Relaxed structures: InAlBP3

Films of InAlBP3 were cut with (100) or (110) faces. Each has the bulk's composition, and bare surfaces. Indices refer to the conventional cell of the ordered crystal (Pmn21). The in-plane lattice was held at the bulk's, and all atoms relaxed.

InAlBP3 (Pmn21), relaxed in HSE06:
{"group": "Pmn2_1", "cell": {"a": 3.701, "b": 11.43, "c": 5.269}, "sites": [["Al", "2a", 0, 0.9053, 0.9897], ["B", "2a", 0, 0.565, 0.0234], ["In", "2a", 0, 0.271, 0.0071], ["P", "2a", 0, 0.0772, 0.2329], ["P", "2a", 0, 0.4454, 0.3063], ["P", "2a", 0, 0.7203, 0.1906]]}

The (100) surface of InAlBP3 (Pmn21), 11.1 Å film, relaxed in HSE06:
36
Lattice="11.4299 0 0 0 5.2695 0 0 0 22.2125" pbc="T T F"
P 10.569 3.954 6.015
P 3.294 3.591 6.208
Al 1.085 2.838 6.7
In 8.358 2.936 6.732
P 6.201 4.286 6.824
B 4.81 2.97 7.212
Al 10.391 5.081 8.07
P 8.275 0.929 8.231
P 0.891 1.149 8.247
In 3.112 5.199 8.204
B 6.49 0.078 8.517
P 5.038 1.548 8.577
P 10.599 3.851 10.067
Al 1.064 2.465 10.2
In 8.405 2.612 10.153
P 3.152 3.602 10.184
P 6.379 4.209 10.236
B 4.936 2.714 10.271
B 6.494 0.079 11.942
P 8.278 0.967 12.028
P 5.051 1.575 11.977
Al 10.366 5.1 12.012
P 0.83 1.216 12.145
In 3.025 5.247 12.059
P 6.392 4.183 13.635
B 4.94 2.712 13.695
In 8.318 2.564 14.008
P 3.155 3.563 13.981
P 10.539 3.783 13.965
Al 1.039 2.447 14.142
B 6.62 0.335 15.001
P 5.229 1.651 15.388
Al 10.345 0.204 15.513
In 3.072 0.302 15.481
P 8.136 0.956 16.004
P 0.861 1.319 16.198

The (100) surface of InAlBP3 (Pmn21), 11.1 Å film, relaxed in PBEsol:
36
Lattice="11.4372 0 0 0 5.2433 0 0 0 22.2125" pbc="T T F"
P 10.567 3.937 6.007
P 3.307 3.585 6.214
Al 1.087 2.848 6.726
In 8.358 2.937 6.772
P 6.187 4.277 6.84
B 4.807 2.959 7.232
Al 10.389 5.048 8.068
P 8.267 0.907 8.24
P 0.892 1.128 8.25
In 3.12 5.168 8.225
B 6.484 0.079 8.534
P 5.043 1.545 8.589
In 8.411 2.606 10.147
P 10.615 3.82 10.061
Al 1.075 2.439 10.205
P 3.163 3.574 10.198
P 6.375 4.188 10.239
B 4.945 2.699 10.278
B 6.492 0.077 11.934
P 8.274 0.952 12.015
P 5.062 1.567 11.974
Al 10.362 5.061 12.008
In 3.026 5.228 12.066
P 0.823 1.199 12.152
P 6.394 4.166 13.623
B 4.953 2.7 13.678
In 8.317 2.546 13.987
P 3.17 3.529 13.972
P 10.545 3.75 13.963
Al 1.049 2.426 14.145
B 6.631 0.337 14.98
In 3.079 0.316 15.44
P 5.251 1.655 15.373
Al 10.35 0.227 15.486
P 8.13 0.963 15.998
P 0.87 1.315 16.206

The (100) surface of InAlBP3 (Pmn21), 11.1 Å film, relaxed in r2SCAN:
36
Lattice="11.4424 0 0 0 5.2823 0 0 0 22.2125" pbc="T T F"
P 10.588 3.966 6.012
P 3.29 3.596 6.204
Al 1.086 2.84 6.689
In 8.377 2.938 6.724
P 6.215 4.291 6.813
B 4.82 2.978 7.194
Al 10.408 5.092 8.07
P 8.295 0.929 8.231
P 0.888 1.157 8.243
In 3.112 5.215 8.195
B 6.505 0.078 8.508
P 5.045 1.554 8.561
P 10.612 3.862 10.07
Al 1.063 2.473 10.198
In 8.416 2.618 10.154
P 3.149 3.613 10.179
P 6.388 4.22 10.236
B 4.937 2.723 10.265
B 6.506 0.082 11.947
P 8.293 0.972 12.033
P 5.054 1.579 11.977
Al 10.38 5.114 12.014
P 0.83 1.22 12.143
In 3.026 5.26 12.059
B 4.938 2.719 13.704
P 6.397 4.195 13.652
In 8.33 2.574 14.018
P 3.147 3.57 13.982
P 10.554 3.798 13.969
Al 1.034 2.451 14.142
B 6.623 0.337 15.018
P 5.227 1.65 15.399
Al 10.357 0.198 15.524
In 3.066 0.297 15.488
P 8.152 0.955 16.008
P 0.854 1.325 16.2

The (110) surface of InAlBP3 (Pmn21), 10.5 Å film, relaxed in HSE06:
36
Lattice="5.2695 0 0 0 12.0143 0 0 0 23.3047" pbc="T T F"
P 3.053 9.851 6.657
Al 0.916 2.282 7.107
P 1.644 11.702 7.203
P 4.141 6.922 7.64
B 2.769 8.344 7.785
In 2.73 4.669 7.908
In 5.118 10.245 8.189
P 4.064 2.406 8.446
P 1.385 8.433 9.122
Al 2.616 0.584 9.208
B 5.24 7.024 9.4
P 0.91 5.241 9.646
P 3.605 10.708 10.138
Al 5.14 3.232 10.377
B 2.635 9.037 10.658
P 1.281 1.453 10.962
P 4.136 7.641 11.005
In 2.629 5.654 11.478
In 5.264 11.45 11.827
P 3.916 3.637 12.343
P 1.501 9.462 12.3
B 0 8.067 12.647
Al 2.505 1.857 12.927
P 0.97 6.396 13.167
P 3.545 11.863 13.659
B 2.605 10.08 13.905
Al 5.251 4.505 14.097
P 4.02 8.671 14.182
P 1.429 2.683 14.859
In 2.483 6.859 15.116
In 0.095 0.421 15.397
B 0.134 8.759 15.52
P 1.506 10.181 15.665
P 4.279 5.402 16.102
Al 3.55 2.807 16.198
P 0.418 7.253 16.648

The (110) surface of InAlBP3 (Pmn21), 10.5 Å film, relaxed in PBEsol:
36
Lattice="5.2433 0 0 0 12.0162 0 0 0 23.3047" pbc="T T F"
P 3.061 9.833 6.69
Al 0.96 2.267 7.234
P 1.659 11.701 7.171
P 4.137 6.933 7.659
B 2.764 8.33 7.811
In 2.711 4.687 7.928
In 5.116 10.258 8.205
P 4.022 2.414 8.439
P 1.379 8.426 9.136
Al 2.592 0.585 9.2
B 5.21 7.034 9.421
P 0.878 5.253 9.654
P 3.577 10.706 10.145
Al 5.083 3.24 10.378
B 2.617 9.036 10.662
P 1.253 1.455 10.952
P 4.11 7.65 11.009
In 2.614 5.651 11.47
In 5.235 11.456 11.835
P 1.489 9.456 12.296
P 3.874 3.635 12.353
B 5.239 8.071 12.643
Al 2.462 1.85 12.926
P 0.955 6.401 13.159
P 3.499 11.853 13.65
B 2.588 10.072 13.884
Al 5.213 4.505 14.105
P 4.001 8.681 14.168
P 1.401 2.676 14.866
In 2.494 6.848 15.099
In 0.09 0.403 15.377
B 0.143 8.776 15.494
P 1.515 10.174 15.646
Al 3.582 2.823 16.07
P 4.281 5.406 16.134
P 0.44 7.274 16.615

The (110) surface of InAlBP3 (Pmn21), 10.5 Å film, relaxed in r2SCAN:
36
Lattice="5.2823 0 0 0 12.0309 0 0 0 23.3047" pbc="T T F"
P 3.082 9.838 6.644
Al 0.917 2.22 7.155
P 1.648 11.757 7.218
P 4.126 6.901 7.624
In 2.633 4.604 7.792
B 2.771 8.331 7.772
In 5.135 10.262 8.179
P 4.107 2.392 8.442
P 1.384 8.438 9.106
Al 2.653 0.595 9.223
B 5.247 7.026 9.394
P 0.92 5.25 9.645
P 3.623 10.719 10.136
Al 5.169 3.244 10.371
B 2.642 9.05 10.657
P 1.299 1.464 10.968
P 4.143 7.648 11.004
In 2.642 5.651 11.469
In 0.001 11.476 11.835
P 3.941 3.633 12.337
P 1.502 9.48 12.3
B 0.001 8.077 12.648
Al 2.528 1.853 12.934
P 0.982 6.408 13.168
P 3.561 11.878 13.66
B 2.606 10.101 13.911
Al 0.012 4.502 14.081
P 4.026 8.689 14.199
P 1.466 2.704 14.863
In 2.494 6.865 15.125
In 5.274 0.493 15.513
B 0.129 8.796 15.532
P 1.485 10.226 15.681
P 4.289 5.371 16.086
Al 3.558 2.877 16.15
P 0.441 7.29 16.66
